Relaxed structures: BaSi2

Hydrostatic pressure was applied to BaSi2. The atoms and the lattice relaxed at each pressure.

BaSi2 (P-3m1), relaxed in OFR2 (VASP):
{"group": "P-3m1", "cell": {"a": 4.043, "c": 5.286}, "sites": [["Ba", "1a", 0, 0, 0], ["Si", "2d", "1/3", "2/3", 0.4341]]}

BaSi2 (P-3m1), relaxed in MS2 (GPAW):
{"group": "P-3m1", "cell": {"a": 4.033, "c": 5.393}, "sites": [["Ba", "1a", 0, 0, 0], ["Si", "2d", "1/3", "2/3", 0.4345]]}

BaSi2 (P-3m1), at 2 GPa, relaxed in OFR2 (VASP):
{"group": "P-3m1", "cell": {"a": 4.008, "c": 5.195}, "sites": [["Ba", "1a", 0, 0, 0], ["Si", "2d", "1/3", "2/3", 0.4372]]}

BaSi2 (P-3m1), at 2 GPa, relaxed in MS2 (GPAW):
{"group": "P-3m1", "cell": {"a": 4.0, "c": 5.292}, "sites": [["Ba", "1a", 0, 0, 0], ["Si", "2d", "1/3", "2/3", 0.4368]]}

BaSi2 (P-3m1), at 4 GPa, relaxed in r2SCAN (our DFT code):
{"group": "P-3m1", "cell": {"a": 3.991, "c": 5.199}, "sites": [["Ba", "1a", 0, 0, 0], ["Si", "2d", "1/3", "2/3", 0.4422]]}

BaSi2 (P-3m1), at 4 GPa, relaxed in PBEsol (our DFT code):
{"group": "P-3m1", "cell": {"a": 3.976, "c": 5.031}, "sites": [["Ba", "1a", 0, 0, 0], ["Si", "2d", "1/3", "2/3", 0.4469]]}

BaSi2 (P-3m1), at 4 GPa, relaxed in LDA (Quantum ESPRESSO):
{"group": "P-3m1", "cell": {"a": 3.952, "c": 5.006}, "sites": [["Ba", "1a", 0, 0, 0], ["Si", "2d", "1/3", "2/3", 0.4481]]}

BaSi2 (P-3m1), at 4 GPa, relaxed in OFR2 (VASP):
{"group": "P-3m1", "cell": {"a": 3.978, "c": 5.116}, "sites": [["Ba", "1a", 0, 0, 0], ["Si", "2d", "1/3", "2/3", 0.44]]}

BaSi2 (P-3m1), at 4 GPa, relaxed in MS2 (GPAW):
{"group": "P-3m1", "cell": {"a": 3.973, "c": 5.201}, "sites": [["Ba", "1a", 0, 0, 0], ["Si", "2d", "1/3", "2/3", 0.4394]]}

BaSi2 (P-3m1), at 4 GPa, relaxed in HSE06 (our DFT code):
{"group": "P-3m1", "cell": {"a": 3.979, "c": 5.21}, "sites": [["Ba", "1a", 0, 0, 0], ["Si", "2d", "1/3", "2/3", 0.4339]]}

BaSi2 (P-3m1), at 6 GPa, relaxed in r2SCAN (our DFT code):
{"group": "P-3m1", "cell": {"a": 3.965, "c": 5.124}, "sites": [["Ba", "1a", 0, 0, 0], ["Si", "2d", "1/3", "2/3", 0.4452]]}

BaSi2 (P-3m1), at 6 GPa, relaxed in PBEsol (our DFT code):
{"group": "P-3m1", "cell": {"a": 3.952, "c": 4.963}, "sites": [["Ba", "1a", 0, 0, 0], ["Si", "2d", "1/3", "2/3", 0.4492]]}

BaSi2 (P-3m1), at 6 GPa, relaxed in LDA (Quantum ESPRESSO):
{"group": "P-3m1", "cell": {"a": 3.929, "c": 4.94}, "sites": [["Ba", "1a", 0, 0, 0], ["Si", "2d", "1/3", "2/3", 0.4505]]}

BaSi2 (P-3m1), at 6 GPa, relaxed in OFR2 (VASP):
{"group": "P-3m1", "cell": {"a": 3.953, "c": 5.043}, "sites": [["Ba", "1a", 0, 0, 0], ["Si", "2d", "1/3", "2/3", 0.443]]}

BaSi2 (P-3m1), at 6 GPa, relaxed in MS2 (GPAW):
{"group": "P-3m1", "cell": {"a": 3.949, "c": 5.121}, "sites": [["Ba", "1a", 0, 0, 0], ["Si", "2d", "1/3", "2/3", 0.442]]}

BaSi2 (P-3m1), at 6 GPa, relaxed in HSE06 (our DFT code):
{"group": "P-3m1", "cell": {"a": 3.952, "c": 5.145}, "sites": [["Ba", "1a", 0, 0, 0], ["Si", "2d", "1/3", "2/3", 0.4349]]}
